Monoclinic Mg2Pt2Ga3 from first principles

Mg2Pt2Ga3 was modelled from Mg2Ir2Ga3 (C2/m) by replacing Ir by Pt.

How was it computed?
The geometry is from r2SCAN (VASP, 450 eV cutoff) under symmetry constraints. Values from the machine-learned potential PET-OMat-S follow a separate relaxation.

Computing times, on virtual CPUs of a shared AMD EPYC server
Method | k-points | One run
r2SCAN (VASP) | 11×11×6 | not given
r2SCAN (GPAW) | 11×11×6 | 7.8 min on 8 CPUs
mBEEF (VASP) | 11×11×6 | not given
PET-OMat-S | n/a | under 1 s on 1 CPU
One run is the wall time to compute the 7-atom cell from scratch, at fixed geometry with those k-points, plus any analysis of its bands, orbitals and charges, which differs between methods.

The density of states is a broadened average over interpolated bands, and can be 20% or more from the value at the Fermi level itself.

Where are the atoms?
The crystal is monoclinic (C2/m). Its primitive cell in POSCAR format:
Mg2Pt2Ga3
1.0
-2.0317 -4.6785 0.0181
2.0317 -4.6785 0.0181
0 2.4244 6.2542
Mg Ga Pt
2 3 2
Direct
0.3393 0.3393 0.1991
0.6607 0.6607 0.8009
0 0 0
0.1284 0.1284 0.4575
0.8716 0.8716 0.5425
0.3668 0.3668 0.7919
0.6332 0.6332 0.2081

What is known of its stability?
At 0 K, PET-OMat-S finds no imaginary vibration in a supercell of 56 atoms.

What does the calculation predict?
Method | Formation energy (eV/atom) | Volume per atom (Å³) | Bulk modulus (GPa) | Density of states at E_F (states/eV per atom)
r2SCAN | −0.702 | 17.01 | n/a | 0.24
PET-OMat-S | −0.641 | 17.59 | 89 | n/a

It has no band gap in r2SCAN.